Relaxed structures: NaAuH2S2

In NaAuH2S2, every Na atom was replaced by Li or Rb. Each began in the structure of NaAuH2S2, and the atoms and the lattice relaxed within its symmetry.

NaAuH2S2 (Pm), unstable to distortion according to a learned potential, relaxed in rev-vdW-DF2 (CP2K):
{"group": "Pm", "cell": {"a": 3.831, "b": 4.418, "c": 6.164, "beta": 90.93}, "sites": [["Au", "1b", 0.9411, 0.5, 0.14], ["H", "1a", 0.1977, 0, 0.3833], ["H", "1b", 0.0223, 0.5, 0.6061], ["Na", "1a", 0.7228, 0, 0.7847], ["S", "1a", 0.8593, 0, 0.3093], ["S", "1b", 0.2569, 0.5, 0.7766]]}

LiAuH2S2 (Pm), unstable to distortion according to a learned potential, relaxed in PBEsol (Quantum ESPRESSO):
{"group": "Pm", "cell": {"a": 4.574, "b": 4.255, "c": 4.77, "beta": 94.37}, "sites": [["Au", "1b", 0.9474, 0.5, 0.0959], ["H", "1a", 0.082, 0, 0.4514], ["H", "1b", 0.2112, 0.5, 0.5275], ["Li", "1a", 0.6106, 0, 0.7975], ["S", "1a", 0.8028, 0, 0.3285], ["S", "1b", 0.3459, 0.5, 0.7991]]}

LiAuH2S2 (Pm), unstable to distortion according to a learned potential, relaxed in rev-vdW-DF2 (CP2K):
{"group": "Pm", "cell": {"a": 4.695, "b": 4.273, "c": 4.86, "beta": 93.73}, "sites": [["Au", "1b", 0.9571, 0.5, 0.0914], ["H", "1a", 0.0677, 0, 0.4453], ["H", "1b", 0.2207, 0.5, 0.5352], ["Li", "1a", 0.6097, 0, 0.798], ["S", "1a", 0.7947, 0, 0.3314], ["S", "1b", 0.3502, 0.5, 0.7986]]}

RbAuH2S2 (Pm), unstable to distortion according to a learned potential, relaxed in PBEsol (Quantum ESPRESSO):
{"group": "Pm", "cell": {"a": 4.781, "b": 4.432, "c": 6.139, "beta": 102.06}, "sites": [["Au", "1b", 0.0351, 0.5, 0.8596], ["H", "1a", 0.1515, 0, 0.5567], ["H", "1b", 0.0102, 0.5, 0.4284], ["Rb", "1a", 0.6265, 0, 0.1603], ["S", "1a", 0.9857, 0, 0.7141], ["S", "1b", 0.191, 0.5, 0.2809]]}

RbAuH2S2 (Pm), unstable to distortion according to a learned potential, relaxed in rev-vdW-DF2 (CP2K):
{"group": "Pm", "cell": {"a": 4.542, "b": 4.541, "c": 6.336, "beta": 103.81}, "sites": [["Au", "1b", 0.0245, 0.5, 0.8626], ["H", "1a", 0.1911, 0, 0.5957], ["H", "1b", 0.9842, 0.5, 0.4], ["Rb", "1a", 0.6313, 0, 0.1517], ["S", "1a", 0.9658, 0, 0.7052], ["S", "1b", 0.2031, 0.5, 0.2848]]}
